Relaxed structures: HfZr3O8

One point defect at a time was put into HfZr3O8: O vacancy (site 5 of 8); Zr vacancy (site 1 of 3); Zr vacancy (site 3 of 3). The perfect cell has 36 atoms. Its lattice was held, and the atoms relaxed.

HfZr3O8 (Cm), relaxed in r2SCAN:
{"group": "Cm", "cell": {"a": 11.387, "b": 4.008, "c": 8.017, "beta": 110.61}, "sites": [["Hf", "2a", 0.2506, 0.5, 0.625], ["O", "2a", 0.0476, 0.5, 0.0239], ["O", "2a", 0.0507, 0.5, 0.5252], ["O", "2a", 0.2009, 0, 0.1006], ["O", "2a", 0.2036, 0, 0.6017], ["O", "2a", 0.2973, 0.5, 0.898], ["O", "2a", 0.2982, 0.5, 0.3997], ["O", "2a", 0.4505, 0.5, 0.7248], ["O", "2a", 0.4512, 0.5, 0.226], ["Zr", "2a", 0.0009, 0, 0.5004], ["Zr", "2a", 0.2495, 0.5, 0.1251], ["Zr", "2a", 0.4991, 0.5, 0.9995]]}

HfZr3O8 (Cm), relaxed in PBEsol:
{"group": "Cm", "cell": {"a": 11.346, "b": 3.995, "c": 7.99, "beta": 110.61}, "sites": [["Hf", "2a", 0.2505, 0.5, 0.625], ["O", "2a", 0.0477, 0.5, 0.024], ["O", "2a", 0.0504, 0.5, 0.525], ["O", "2a", 0.2009, 0, 0.1006], ["O", "2a", 0.2033, 0, 0.6015], ["O", "2a", 0.2975, 0.5, 0.8983], ["O", "2a", 0.2983, 0.5, 0.3996], ["O", "2a", 0.4507, 0.5, 0.725], ["O", "2a", 0.4512, 0.5, 0.2259], ["Zr", "2a", 0.0007, 0, 0.5003], ["Zr", "2a", 0.2495, 0.5, 0.125], ["Zr", "2a", 0.4993, 0.5, 0.9997]]}

HfZr3O8 (Cm), relaxed in HSE06:
{"group": "Cm", "cell": {"a": 11.375, "b": 3.998, "c": 7.996, "beta": 110.57}, "sites": [["Hf", "2a", 0.2504, 0.5, 0.625], ["O", "2a", 0.0484, 0.5, 0.0243], ["O", "2a", 0.0505, 0.5, 0.5251], ["O", "2a", 0.2005, 0, 0.1004], ["O", "2a", 0.2024, 0, 0.6011], ["O", "2a", 0.2982, 0.5, 0.8989], ["O", "2a", 0.2989, 0.5, 0.3996], ["O", "2a", 0.4503, 0.5, 0.7249], ["O", "2a", 0.4508, 0.5, 0.2257], ["Zr", "2a", 0.0005, 0, 0.5002], ["Zr", "2a", 0.2496, 0.5, 0.125], ["Zr", "2a", 0.4994, 0.5, 0.9998]]}

A neutral O vacancy (site 5 of 8) in HfZr3O8 (Cm), 36-atom cell, relaxed in r2SCAN:
35
Lattice="-2.8182 0 7.5052 5.6937 6.0122 -0.0024 -5.6937 6.0122 0.0024" pbc="T T T"
Zr 0.001 4.005 0.009
Zr 0.001 8.02 0.009
O 2.015 4.029 0.765
O 2.015 7.996 0.765
O -5.861 6.012 2.045
O -0.203 3.984 2.069
O -0.203 8.041 2.069
Hf 1.789 4.012 2.813
Hf -3.9 6.012 2.814
Hf 1.789 8.012 2.813
O -3.43 4.014 2.964
O 2.258 6.012 3.002
O -3.43 8.011 2.964
O -1.895 6.012 3.52
O -1.906 1.997 3.566
O -1.906 10.027 3.566
Zr -1.412 4.006 3.745
Zr -1.412 8.018 3.745
Zr -7.081 6.012 3.76
O 0.608 3.989 4.504
O -5.093 6.012 4.495
O 0.608 8.035 4.504
O -1.641 4.017 5.805
O -7.303 6.012 5.841
O -1.641 8.007 5.805
Zr 0.375 4.013 6.566
Zr -5.303 6.012 6.583
Zr 0.375 8.012 6.566
O 0.835 6.012 6.72
O -4.843 4.017 6.784
O -4.843 8.007 6.784
O -3.308 2.001 7.316
O -3.308 10.024 7.316
O -3.31 6.012 7.379
Zr -8.506 6.012 7.503

A neutral O vacancy (site 5 of 8) in HfZr3O8 (Cm), 36-atom cell, relaxed in PBEsol:
35
Lattice="-2.8088 0 7.4802 5.6731 5.9924 -0.0031 -5.6731 5.9924 0.0031" pbc="T T T"
Zr -0.001 3.991 0.009
Zr -0.001 7.994 0.009
O 2.006 4.02 0.76
O 2.006 7.964 0.76
O -5.843 5.992 2.035
O -0.204 3.967 2.061
O -0.204 8.018 2.061
Hf 1.783 4 2.803
Hf -3.883 5.992 2.804
Hf 1.783 7.985 2.803
O -3.413 4 2.951
O 2.255 5.992 2.994
O -3.413 7.984 2.951
O -1.883 5.992 3.502
O -1.894 1.99 3.557
O -1.894 9.994 3.557
Zr -1.406 3.993 3.733
Zr -1.406 7.992 3.733
Zr -7.051 5.992 3.751
O 0.603 3.976 4.49
O -5.072 5.992 4.483
O 0.603 8.008 4.49
O -1.638 4.006 5.785
O -7.278 5.992 5.826
O -1.638 7.979 5.785
Zr 0.371 4 6.544
Zr 0.371 7.985 6.544
Zr -5.281 5.992 6.557
O 0.831 5.992 6.698
O -4.831 4.005 6.766
O -4.831 7.98 6.766
O -3.299 1.994 7.289
O -3.299 9.99 7.289
O -3.303 5.992 7.358
Zr 2.865 5.992 7.47

A neutral O vacancy (site 5 of 8) in HfZr3O8 (Cm), 36-atom cell, relaxed in HSE06:
35
Lattice="-2.8109 0 7.4855 5.6876 5.9967 0.0008 -5.6876 5.9967 -0.0008" pbc="T T T"
Zr -0.002 3.994 0.007
Zr -0.002 7.999 0.007
O 2.005 4.018 0.758
O 2.005 7.975 0.758
O -5.853 5.997 2.036
O -0.201 3.976 2.063
O -0.201 8.017 2.063
Hf 1.79 4.002 2.806
Hf -3.891 5.997 2.801
Hf 1.79 7.992 2.806
O -3.413 4.003 2.962
O 2.271 5.997 2.999
O -3.413 7.991 2.962
O -1.891 5.997 3.515
O -1.899 1.992 3.557
O -1.899 10.001 3.557
Zr -1.406 3.996 3.737
Zr -7.07 5.997 3.749
Zr -1.406 7.997 3.737
O 0.601 3.982 4.494
O -5.093 5.997 4.482
O 0.601 8.011 4.494
O -1.631 4.005 5.792
O -7.286 5.997 5.829
O -1.631 7.988 5.792
Zr 0.377 4.002 6.551
Zr -5.295 5.997 6.564
Zr 0.377 7.992 6.551
O 0.843 5.997 6.708
O -4.829 4.007 6.762
O -4.829 7.986 6.762
O -3.309 1.996 7.295
O -3.309 9.997 7.295
O -3.309 5.997 7.351
Zr 2.877 5.997 7.48

A neutral Zr vacancy (site 1 of 3) in HfZr3O8 (Cm), 36-atom cell, spin-polarized, relaxed in r2SCAN:
35
Lattice="-2.8182 0 7.5052 5.6937 6.0122 -0.0024 -5.6937 6.0122 0.0024" pbc="T T T"
Zr 0.085 4.016 0.067
Zr 0.085 8.009 0.067
O 2.025 3.836 0.809
O -3.363 6.012 0.828
O 2.025 8.188 0.809
O -0.252 3.971 2.093
O -5.873 6.012 2.078
O -0.252 8.054 2.093
Hf -3.953 6.012 2.66
Hf 1.73 3.969 2.858
O 2.185 6.012 2.862
Hf 1.73 8.055 2.858
O -3.554 4.043 3.127
O -3.554 7.982 3.127
O -1.978 2.026 3.533
O -1.923 6.012 3.541
Zr 4.197 6.012 3.47
O -1.978 9.998 3.533
Zr -1.469 4.035 3.782
Zr -1.469 7.989 3.782
O 0.56 4.072 4.517
O 0.56 7.952 4.517
O -5.082 6.012 4.567
O -6.937 6.012 5.561
O -1.641 4.023 5.823
O -1.641 8.001 5.823
Zr 0.359 4.102 6.573
Zr 0.359 7.923 6.573
O -4.677 3.974 6.696
Zr -5.163 6.012 6.733
O -4.677 8.05 6.696
O 0.538 6.012 6.861
O -3.34 2.065 7.186
O -3.34 9.959 7.186
O -3.169 6.012 7.426

A neutral Zr vacancy (site 1 of 3) in HfZr3O8 (Cm), 36-atom cell, spin-polarized, relaxed in PBEsol:
35
Lattice="-2.8088 0 7.4802 5.6731 5.9924 -0.0031 -5.6731 5.9924 0.0031" pbc="T T T"
Zr 0.066 4.006 0.048
Zr 0.066 7.979 0.048
O 2.006 3.871 0.79
O -3.297 5.992 0.849
O 2.006 8.114 0.79
O -5.811 5.992 2.025
O -0.232 4.077 2.09
O -0.232 7.908 2.09
Hf -3.904 5.992 2.695
Hf 1.742 3.968 2.834
Hf 1.742 8.016 2.834
O 2.204 5.992 2.898
O -3.488 4.012 3.063
O -3.488 7.973 3.063
O -1.928 2.013 3.481
Zr 4.223 5.992 3.479
O -1.928 9.972 3.481
O -1.932 5.992 3.628
Zr -1.44 4.007 3.76
Zr -1.44 7.978 3.76
O 0.582 4 4.501
O -5.11 5.992 4.493
O 0.582 7.984 4.501
O -6.982 5.992 5.551
O -1.639 3.917 5.799
O -1.639 8.068 5.799
Zr 0.369 4.058 6.55
Zr 0.369 7.927 6.55
O -4.695 3.98 6.635
Zr -5.194 5.992 6.64
O -4.695 8.004 6.635
O 0.571 5.992 6.669
O -3.18 5.992 7.304
O -3.473 2.106 7.46
O -3.473 9.879 7.46

A neutral Zr vacancy (site 3 of 3) in HfZr3O8 (Cm), 36-atom cell, spin-polarized, relaxed in r2SCAN:
35
Lattice="-2.8182 0 7.5052 5.6937 6.0122 -0.0024 -5.6937 6.0122 0.0024" pbc="T T T"
Zr -0.046 4.035 0.035
Zr -0.046 7.989 0.035
O 1.976 4.061 0.78
O -3.702 6.012 0.817
O 1.976 7.963 0.78
O -5.524 6.012 1.826
O -0.234 3.972 2.078
O -0.234 8.053 2.078
Hf 1.741 4.095 2.819
Hf 1.741 7.93 2.819
O -3.292 3.978 2.931
Hf -3.728 6.012 2.945
O -3.292 8.047 2.931
O 1.868 6.012 3.044
O -2.009 2.077 3.504
O -2.009 9.948 3.504
O -1.761 6.012 3.623
Zr -1.335 4.012 3.819
Zr -1.335 8.013 3.819
O 0.609 3.831 4.549
O 0.609 8.194 4.549
O -4.719 6.012 4.568
O -1.661 4.003 5.844
O -7.27 6.012 5.802
O -1.661 8.021 5.844
Zr -5.343 6.012 6.384
Zr 0.335 3.972 6.617
O 0.814 6.012 6.617
Zr 0.335 8.053 6.617
O -4.931 4.041 6.888
O -4.931 7.983 6.888
Zr 2.821 6.012 7.217
O -3.347 2.021 7.285
O -3.307 6.012 7.335
O -3.347 10.004 7.285

A neutral Zr vacancy (site 3 of 3) in HfZr3O8 (Cm), 36-atom cell, spin-polarized, relaxed in PBEsol:
35
Lattice="-2.8088 0 7.4802 5.6731 5.9924 -0.0031 -5.6731 5.9924 0.0031" pbc="T T T"
Zr -0.026 4.009 0.025
Zr -0.026 7.976 0.025
O 1.992 4.005 0.776
O -3.701 5.992 0.762
O 1.992 7.979 0.776
O -5.57 5.992 1.835
O -0.235 3.911 2.066
O -0.235 8.074 2.066
Hf 1.755 4.047 2.814
Hf 1.755 7.938 2.814
O -3.322 3.983 2.895
Hf -3.775 5.992 2.876
O 1.896 5.992 2.927
O -3.322 8.001 2.895
O -1.785 5.992 3.545
O -2.083 2.102 3.681
O -2.083 9.883 3.681
Zr -1.354 3.998 3.789
Zr -1.354 7.987 3.789
O 0.595 3.862 4.522
O 0.595 8.123 4.522
O -4.684 5.992 4.574
O -1.639 4.071 5.826
O -7.217 5.992 5.765
O -1.639 7.914 5.826
Zr -5.299 5.992 6.409
Zr 0.349 3.968 6.582
O 0.826 5.992 6.644
Zr 0.349 8.017 6.582
O -4.869 4.011 6.818
O -4.869 7.973 6.818
O -3.305 2.012 7.231
Zr 2.838 5.992 7.236
O -3.305 9.972 7.231
O -3.306 5.992 7.371

A neutral Zr vacancy (site 3 of 3) in HfZr3O8 (Cm), 36-atom cell, spin-polarized, relaxed in HSE06 (doubtful):
35
Lattice="-2.8109 0 7.4855 5.6876 5.9967 0.0008 -5.6876 5.9967 -0.0008" pbc="T T T"
Zr -0.061 4.022 0.034
Zr -0.061 7.972 0.034
O 1.956 4.041 0.776
O 1.956 7.953 0.776
O -3.929 5.997 0.897
O -5.225 5.997 1.629
O -0.232 3.964 2.075
O -0.232 8.03 2.075
Hf 1.734 4.084 2.816
Hf 1.734 7.909 2.816
O -3.257 3.962 2.991
Hf -3.677 5.997 3.017
O 1.869 5.997 3.042
O -3.257 8.032 2.991
O -1.966 2.049 3.437
O -1.966 9.944 3.437
O -1.723 5.997 3.647
Zr -1.32 3.99 3.819
Zr -1.32 8.003 3.819
O 0.609 3.817 4.547
O 0.609 8.176 4.547
O -4.723 5.997 4.599
O -7.25 5.997 5.745
O -1.663 3.965 5.834
O -1.663 8.028 5.834
Zr -5.365 5.997 6.389
Zr 0.322 3.945 6.607
O 0.785 5.997 6.569
Zr 0.322 8.048 6.607
O -4.923 4.039 6.877
O -4.923 7.954 6.877
Zr 2.785 5.997 7.099
O -3.365 2.009 7.255
O -3.317 5.997 7.327
O -3.365 9.985 7.255
